Relaxed structures: HfSnO4

In HfSnO4, every O atom was replaced by S or Se. Each began in the structure of HfSnO4, and the atoms and the lattice relaxed within its symmetry.

HfSnS4 (Cm), relaxed in PBEsol:
{"group": "Cm", "cell": {"a": 15.462, "b": 4.997, "c": 8.155, "beta": 105.94}, "sites": [["Hf", "2a", 0.1191, 0, 0.717], ["Hf", "2a", 0.2992, 0.5, 0.7112], ["S", "2a", 0.0674, 0, 0.3943], ["S", "2a", 0.0884, 0, 0.9924], ["S", "2a", 0.1417, 0.5, 0.7262], ["S", "2a", 0.2362, 0.5, 0.3568], ["S", "2a", 0.2721, 0, 0.6569], ["S", "2a", 0.3544, 0, 0.2468], ["S", "2a", 0.3824, 0.5, 0.9943], ["S", "2a", 0.4473, 0.5, 0.6308], ["Sn", "2a", 0.1961, 0, 0.2649], ["Sn", "2a", 0.3957, 0.5, 0.3084]]}

HfSnSe4 (Cm), relaxed in r2SCAN:
{"group": "Cm", "cell": {"a": 16.361, "b": 5.3, "c": 8.602, "beta": 105.62}, "sites": [["Hf", "2a", 0.1194, 0, 0.7113], ["Hf", "2a", 0.2981, 0.5, 0.7132], ["Se", "2a", 0.0672, 0, 0.3903], ["Se", "2a", 0.0892, 0, 0.9894], ["Se", "2a", 0.1407, 0.5, 0.7239], ["Se", "2a", 0.2349, 0.5, 0.3584], ["Se", "2a", 0.2746, 0, 0.6723], ["Se", "2a", 0.3548, 0, 0.2416], ["Se", "2a", 0.3848, 0.5, 0.9946], ["Se", "2a", 0.4467, 0.5, 0.6333], ["Sn", "2a", 0.1966, 0, 0.2601], ["Sn", "2a", 0.393, 0.5, 0.3116]]}

HfSnSe4 (Cm), relaxed in PBEsol:
{"group": "Cm", "cell": {"a": 16.203, "b": 5.246, "c": 8.48, "beta": 105.07}, "sites": [["Hf", "2a", 0.1198, 0, 0.7142], ["Hf", "2a", 0.2945, 0.5, 0.7066], ["Se", "2a", 0.0685, 0, 0.3953], ["Se", "2a", 0.0826, 0, 0.9924], ["Se", "2a", 0.1404, 0.5, 0.7414], ["Se", "2a", 0.233, 0.5, 0.3642], ["Se", "2a", 0.2753, 0, 0.6665], ["Se", "2a", 0.3573, 0, 0.221], ["Se", "2a", 0.3884, 0.5, 0.9882], ["Se", "2a", 0.4476, 0.5, 0.6392], ["Sn", "2a", 0.1994, 0, 0.2581], ["Sn", "2a", 0.3933, 0.5, 0.313]]}
